Relaxed structures: BaPt2Al2

Films of BaPt2Al2 were cut with (100) or (101) faces. Each has the bulk's composition, and bare surfaces. Indices refer to the conventional cell of the ordered crystal (I4/mmm). The in-plane lattice was held at the bulk's, and all atoms relaxed.

BaPt2Al2 (I4/mmm), relaxed in PBEsol:
{"group": "I4/mmm", "cell": {"a": 4.245, "c": 11.471}, "sites": [["Al", "4d", 0, 0.5, 0.25], ["Ba", "2a", 0, 0, 0], ["Pt", "4e", 0, 0, 0.3698]]}

The (100) surface of BaPt2Al2 (I4/mmm), 8.5 Å film, relaxed in r2SCAN:
20
Lattice="12.042 0 0 0 4.2407 0 0 0 19.3675" pbc="T T F"
Ba 6.021 2.12 6.438
Al 2.644 0 6.632
Al 9.398 0 6.632
Pt 1.369 2.12 6.7
Pt 10.673 2.12 6.7
Pt 4.294 0 8.448
Pt 7.748 0 8.448
Al 2.93 2.12 8.633
Al 9.112 2.12 8.633
Ba 0 0 8.92
Ba 6.021 2.12 10.447
Al 3.091 0 10.734
Al 8.951 0 10.734
Pt 1.727 2.12 10.92
Pt 10.315 2.12 10.92
Pt 4.652 0 12.667
Pt 7.39 0 12.667
Al 3.377 2.12 12.735
Al 8.665 2.12 12.735
Ba 0 0 12.93

The (100) surface of BaPt2Al2 (I4/mmm), 8.5 Å film, relaxed in PBEsol:
20
Lattice="11.4715 0 0 0 4.245 0 0 0 19.3675" pbc="T T F"
Ba 5.736 2.122 6.413
Al 2.609 0 6.637
Al 8.862 0 6.637
Pt 1.343 2.122 6.663
Pt 10.128 2.122 6.663
Pt 4.238 0 8.496
Pt 7.234 0 8.496
Al 2.835 2.122 8.654
Al 8.637 2.122 8.654
Ba 0 0 8.824
Ba 5.736 2.122 10.544
Al 2.901 0 10.713
Al 8.57 0 10.713
Pt 1.498 2.122 10.872
Pt 9.974 2.122 10.872
Pt 4.393 0 12.705
Pt 7.079 0 12.705
Al 3.127 2.122 12.73
Al 8.345 2.122 12.73
Ba 0 0 12.955

The (101) surface of BaPt2Al2 (I4/mmm), 8.0 Å film, relaxed in r2SCAN:
10
Lattice="4.2407 0 0 -2.1204 6.3826 0 0 0 19.9253" pbc="T T F"
Pt 2.12 0.933 6.75
Al 0 1.966 7.242
Ba 2.12 4.827 7.663
Al 2.12 1.316 9.135
Pt 0 2.687 9.593
Pt 0 5.465 10.332
Al 0 0.453 10.79
Ba 2.12 3.325 12.262
Al 0 6.186 12.683
Pt 0 0.836 13.175

The (101) surface of BaPt2Al2 (I4/mmm), 8.0 Å film, relaxed in PBEsol:
10
Lattice="4.245 0 0 -2.1225 6.1158 0 0 0 19.9253" pbc="T T F"
Pt 2.122 0.888 6.723
Al 0 1.914 7.201
Ba 2.122 4.636 7.67
Al 2.122 1.266 9.116
Pt 0 2.605 9.567
Pt 0 5.207 10.359
Al 0 0.429 10.809
Ba 2.122 3.176 12.255
Al 0 5.898 12.725
Pt 0 0.808 13.202
